Orthorhombic Ru5Co3Ni2 from first principles

Ru5Co3Ni2 was modelled from Fe5Co3Ni2 (Cmmm; itself made from CoFe by substitution) by replacing Fe by Ru.

Structure relaxed by PBE in a DFT program. Relaxed separately: the machine-learned potential MACE-MPA-0.

Computing times, on virtual CPUs of a shared Intel Xeon (Granite Rapids) server
Method | k-points | One run
PBE | 9×9×11 | 95 s on 12 CPUs
MACE-MPA-0 | n/a | under 1 s on 1 CPU
One run is the wall time to compute the 10-atom cell from scratch, at fixed geometry with those k-points, plus any analysis of its bands, orbitals and charges, which differs between methods.

The cell's proportions changed by 22% as it relaxed. The density of states is a broadened average over interpolated bands, and can be 20% or more from the value at the Fermi level itself. Bulk Ru5Co3Ni2 was computed with parallel spins. At its relaxed geometry under PBE, the lower of two antiparallel starts ends within 15 meV per magnetic atom, so the true order is left open.

{"space_group": "Cmmm (No. 65)", "abc_angstrom": [3.676, 18.402, 3.643], "angles": [90, 90, 90], "sites": [["Ru", "4i", 0, 0.0992, 0], ["Ru", "4i", 0, 0.3003, 0], ["Ru", "2b", 0, 0.5, 0], ["Co", "4j", 0, 0.3996, 0.5], ["Co", "2d", 0, 0, 0.5], ["Ni", "4j", 0, 0.199, 0.5]]}

Formation energy (eV/atom): PBE gives 0.163, MACE-MPA-0 gives 0.185
Spin moment per atom (μB): PBE gives 0.37
Volume per atom (Å³): PBE gives 12.32, MACE-MPA-0 gives 12.43
Bulk modulus (GPa): MACE-MPA-0 gives 261
Density of states at E_F (states/eV per atom): PBE gives 1.23

It has no band gap in PBE, and the states at the Fermi level are mainly Ru d and Co d.

At 0 K, MACE-MPA-0 finds no imaginary vibration in a supercell of 40 atoms. In PBE it is unstable against its elements.